Relaxed structures: CdS

In CdS, one Cd atom in 18 was replaced by Al or Zn. All runs used one cell of 36 atoms, in which the atoms and the lattice relaxed.

Al substituting for Cd in CdS (P63mc), 1 in 18, relaxed in PBEsol (GPAW):
{"group": "R3m", "cell": {"a": 12.32, "c": 20.149}, "sites": [["Al", "3a", 0, 0, 0.278], ["Cd", "3a", 0, 0, 0.6115], ["Cd", "3a", 0, 0, 0.9428], ["Cd", "9b", 0.1095, 0.2189, 0.1129], ["Cd", "9b", 0.1109, 0.2218, 0.4431], ["Cd", "9b", 0.111, 0.5555, 0.4439], ["Cd", "18c", 0.0004, 0.3343, 0.6118], ["S", "3a", 0, 0, 0.068], ["S", "3a", 0, 0, 0.3923], ["S", "3a", 0, 0, 0.7362], ["S", "9b", 0.102, 0.204, 0.2406], ["S", "9b", 0.1103, 0.5552, 0.569], ["S", "9b", 0.1108, 0.2217, 0.5684], ["S", "18c", 0.0008, 0.3353, 0.737]]}

Zn substituting for Cd in CdS (P63mc), 1 in 18, relaxed in PBEsol (GPAW):
{"group": "R3m", "cell": {"a": 12.297, "c": 20.027}, "sites": [["Cd", "3a", 0, 0, 0.6104], ["Cd", "3a", 0, 0, 0.9439], ["Cd", "9b", 0.1099, 0.2197, 0.4428], ["Cd", "9b", 0.11, 0.22, 0.1136], ["Cd", "9b", 0.1109, 0.5555, 0.4439], ["Cd", "18c", 0.0003, 0.3311, 0.2776], ["S", "3a", 0, 0, 0.0693], ["S", "3a", 0, 0, 0.3956], ["S", "3a", 0, 0, 0.7359], ["S", "9b", 0.1043, 0.2085, 0.2397], ["S", "9b", 0.1105, 0.5553, 0.2357], ["S", "9b", 0.1108, 0.5554, 0.5694], ["S", "18c", 0.0005, 0.3348, 0.7369], ["Zn", "3a", 0, 0, 0.2783]]}
